YCu2Bi2Te2O4 (I4/mmm)

The starting structure is a calculated one from the Open Quantum Materials Database.

Method
r2SCAN+D3(BJ): meta-GGA DFT (VASP), gave the structure
HSE06+D3(BJ): hybrid DFT (VASP), at the r2SCAN+D3(BJ) geometry

Computing times, on virtual CPUs of a shared Intel Xeon server
Method | k-points | One run
r2SCAN+D3(BJ) (VASP) | 8×8×8 | 2.9 min on 16 CPUs
HSE06+D3(BJ) (VASP) | 8×8×8 | 2.5 h on 16 CPUs
One run is the wall time to compute the 11-atom cell from scratch, at fixed geometry with those k-points, plus any analysis of its bands, orbitals and charges, which differs between methods. HSE06+D3(BJ) (VASP) takes its exact exchange from every second k-point along each axis.

HSE06+D3(BJ) tends to make a metal's bands too wide and its moments too large, so a GGA is often nearer to measurement. The density of states is a broadened average over interpolated bands, and can be 20% or more from the value at the Fermi level itself.

Properties
Property | r2SCAN+D3(BJ) | HSE06+D3(BJ)
Formation energy (eV/atom) | −1.525 | n/a
Volume per atom (Å³) | 17.99 | n/a
Density of states within 0.4 eV of E_F (states/eV per atom) | 0.16 | 0.12

It has no band gap in r2SCAN+D3(BJ), and the states at the Fermi level are mainly Te p and Cu d. It has none in HSE06+D3(BJ) either.

Structure
{"space_group": "I4/mmm (No. 139)", "abc_angstrom": [3.894, 3.894, 26.103], "angles": [90, 90, 90], "sites": [["O", "8g", 0, 0.5, 0.0524], ["Cu", "4d", 0, 0.5, 0.25], ["Y", "2a", 0, 0, 0], ["Te", "4e", 0, 0, 0.1845], ["Bi", "4e", 0, 0, 0.4054]]}